Magnetic moments of EuFe4Co5Ge4 (I4/mcm)

The starting structure is that of LaCo9Si4 (I4/mcm), with La replaced by Eu, Si replaced by Ge, and the Co on one of its sites replaced by Fe.

VASP relaxed the atoms and the lattice in PBE+U, with PBE PAW potentials (Fe_pv, Co, Ge_d, Eu), a 520 eV cutoff, Gaussian smearing of 0.1 eV, U = 6 eV on Eu f and 5×5×5 k-points along the computed cell's own vectors. The spins are collinear and spin–orbit coupling is left out, so no moment has an orbital part. An atom's moment is the part within a sphere round it, so the atoms' moments needn't add up to the cell's. In a test, such moments on V to Ni lay typically 0.2 to 0.4 μB from measured ordered moments. In a test, a search of spin orders like the one below ended with antiparallel spins for three in four known antiferromagnets, and with parallel ones for seven in eight ferromagnets.

Computing times, on virtual CPUs of a shared server
Method | k-points | Work | Runs | Total CPU time
PBE+U (VASP) | 5×5×5 | 1 cell of 28 atoms, relaxed | 4 | 26 h
A total includes any relaxation, mostly from another method's geometry, and further runs for band edges, spin states, other properties or references, whose cells and meshes can differ.

The PBE+U formation energy is against the pure elements, each relaxed by the same method, and has no fitted corrections. In a test on known compounds, such values lay typically 0.05 eV per atom from measured enthalpies, and over 0.18 in one case of ten. It doesn't show whether the crystal is stable against other compounds.

The crystal is tetragonal, I4/mcm (No. 140), with a = 8.083 Å, c = 11.778 Å. These and the sites are of the conventional cell, and the computed one has 28 atoms.

Element | Site | Position | Spin moment in PBE+U (μB)
Fe | 16l | 0.1131, 0.3869, 0.1766 | 2.17
Co | 16k | 0.0625, 0.1988, 0 | 1.30
Co | 4d | 0, 1/2, 0 | 1.16
Ge | 16l | 0.3197, 0.1803, 0.1218 | −0.07
Eu | 4a | 0, 0, 1/4 | −6.72

Property | Method and value
Net spin moment of the 28-atom cell | PBE+U gives 14.79 μB
Formation energy | PBE+U gives −0.150 eV/atom
Volume | PBE+U gives 13.74 Å³ per atom

In PBE+U the state given has antiparallel spins that don't cancel, and no gap or one of under 0.1 eV. Its spins started with sizes of 3 μB on Fe, 2.5 μB on Co and 7 μB on Eu. The crystal was first relaxed from a start with the spin of Eu opposed to those of the 3d metals, and one other pattern of signs was then tried at that geometry. The first state is the one given. The other had parallel spins, with a net moment of 43.08 μB for this cell, and lay 12 meV per atom of Co, Eu or Fe above it. An order that wasn't tried may lie lower. The relaxation kept the symmetry of the atoms and their starting spins. Any distortions of under 0.02 Å were then averaged out.